Relaxed structures: MgY2Sc

In MgY2Sc, every Mg atom was replaced by Al, Zn or Ag. Each began in the structure of MgY2Sc, and the atoms and the lattice relaxed within its symmetry.

MgY2Sc (P4/mmm), relaxed in r2SCAN (our DFT code):
{"group": "P4/mmm", "cell": {"a": 3.691, "c": 8.385}, "sites": [["Mg", "1d", 0.5, 0.5, 0.5], ["Sc", "1c", 0.5, 0.5, 0], ["Y", "2g", 0, 0, 0.2515]]}

MgY2Sc (P4/mmm), relaxed in PBEsol (our DFT code) (doubtful: it relaxed to a cell whose proportions differ from the given one's by over 8%):
{"group": "P4/mmm", "cell": {"a": 3.534, "c": 8.694}, "sites": [["Mg", "1d", 0.5, 0.5, 0.5], ["Sc", "1c", 0.5, 0.5, 0], ["Y", "2g", 0, 0, 0.2494]]}

MgY2Sc (P4/mmm), relaxed in MS-B86bl (VASP):
{"group": "P4/mmm", "cell": {"a": 3.7, "c": 8.493}, "sites": [["Mg", "1d", 0.5, 0.5, 0.5], ["Sc", "1c", 0.5, 0.5, 0], ["Y", "2g", 0, 0, 0.2527]]}

MgY2Sc (P4/mmm), relaxed in HSE06 (our DFT code):
{"group": "P4/mmm", "cell": {"a": 3.713, "c": 8.381}, "sites": [["Mg", "1d", 0.5, 0.5, 0.5], ["Sc", "1c", 0.5, 0.5, 0], ["Y", "2g", 0, 0, 0.2438]]}

AlY2Sc (P4/mmm), unstable to distortion according to a learned potential, relaxed in PBEsol (our DFT code):
{"group": "P4/mmm", "cell": {"a": 3.423, "c": 8.653}, "sites": [["Al", "1d", 0.5, 0.5, 0.5], ["Sc", "1c", 0.5, 0.5, 0], ["Y", "2g", 0, 0, 0.2744]]}

AlY2Sc (P4/mmm), unstable to distortion according to a learned potential, relaxed in MS-B86bl (VASP):
{"group": "P4/mmm", "cell": {"a": 3.491, "c": 8.83}, "sites": [["Al", "1d", 0.5, 0.5, 0.5], ["Sc", "1c", 0.5, 0.5, 0], ["Y", "2g", 0, 0, 0.2786]]}

AlY2Sc (P4/mmm), unstable to distortion according to a learned potential, relaxed in HSE06 (our DFT code):
{"group": "P4/mmm", "cell": {"a": 3.5, "c": 8.712}, "sites": [["Al", "1d", 0.5, 0.5, 0.5], ["Sc", "1c", 0.5, 0.5, 0], ["Y", "2g", 0, 0, 0.2779]]}

ZnY2Sc (P4/mmm), relaxed in PBEsol (our DFT code):
{"group": "P4/mmm", "cell": {"a": 3.471, "c": 8.19}, "sites": [["Sc", "1c", 0.5, 0.5, 0], ["Y", "2g", 0, 0, 0.2823], ["Zn", "1d", 0.5, 0.5, 0.5]]}

ZnY2Sc (P4/mmm), relaxed in MS-B86bl (VASP):
{"group": "P4/mmm", "cell": {"a": 3.54, "c": 8.455}, "sites": [["Sc", "1c", 0.5, 0.5, 0], ["Y", "2g", 0, 0, 0.2869], ["Zn", "1d", 0.5, 0.5, 0.5]]}

ZnY2Sc (P4/mmm), relaxed in HSE06 (our DFT code):
{"group": "P4/mmm", "cell": {"a": 3.536, "c": 8.462}, "sites": [["Sc", "1c", 0.5, 0.5, 0], ["Y", "2g", 0, 0, 0.287], ["Zn", "1d", 0.5, 0.5, 0.5]]}

AgY2Sc (P4/mmm), relaxed in MS-B86bl (VASP):
{"group": "P4/mmm", "cell": {"a": 3.548, "c": 8.586}, "sites": [["Ag", "1d", 0.5, 0.5, 0.5], ["Sc", "1c", 0.5, 0.5, 0], ["Y", "2g", 0, 0, 0.2794]]}

AgY2Sc (P4/mmm), relaxed in HSE06 (our DFT code):
{"group": "P4/mmm", "cell": {"a": 3.594, "c": 8.357}, "sites": [["Ag", "1d", 0.5, 0.5, 0.5], ["Sc", "1c", 0.5, 0.5, 0], ["Y", "2g", 0, 0, 0.2733]]}

AgY2Sc (P4/mmm), held on the lattice of MgY2Sc, relaxed in r2SCAN (our DFT code):
{"group": "P4/mmm", "cell": {"a": 3.691, "c": 8.386}, "sites": [["Ag", "1d", 0.5, 0.5, 0.5], ["Sc", "1c", 0.5, 0.5, 0], ["Y", "2g", 0, 0, 0.2768]]}

AgY2Sc (P4/mmm), held on the lattice of MgY2Sc, relaxed in PBEsol (our DFT code) (doubtful: it relaxed to a cell whose proportions differ from the given one's by over 8%):
{"group": "P4/mmm", "cell": {"a": 3.534, "c": 8.694}, "sites": [["Ag", "1d", 0.5, 0.5, 0.5], ["Sc", "1c", 0.5, 0.5, 0], ["Y", "2g", 0, 0, 0.2775]]}

AgY2Sc (P4/mmm), held on the lattice of MgY2Sc, relaxed in MS-B86bl (VASP):
{"group": "P4/mmm", "cell": {"a": 3.701, "c": 8.488}, "sites": [["Ag", "1d", 0.5, 0.5, 0.5], ["Sc", "1c", 0.5, 0.5, 0], ["Y", "2g", 0, 0, 0.281]]}

AgY2Sc (P4/mmm), held on the lattice of MgY2Sc, relaxed in HSE06 (our DFT code):
{"group": "P4/mmm", "cell": {"a": 3.713, "c": 8.382}, "sites": [["Ag", "1d", 0.5, 0.5, 0.5], ["Sc", "1c", 0.5, 0.5, 0], ["Y", "2g", 0, 0, 0.273]]}
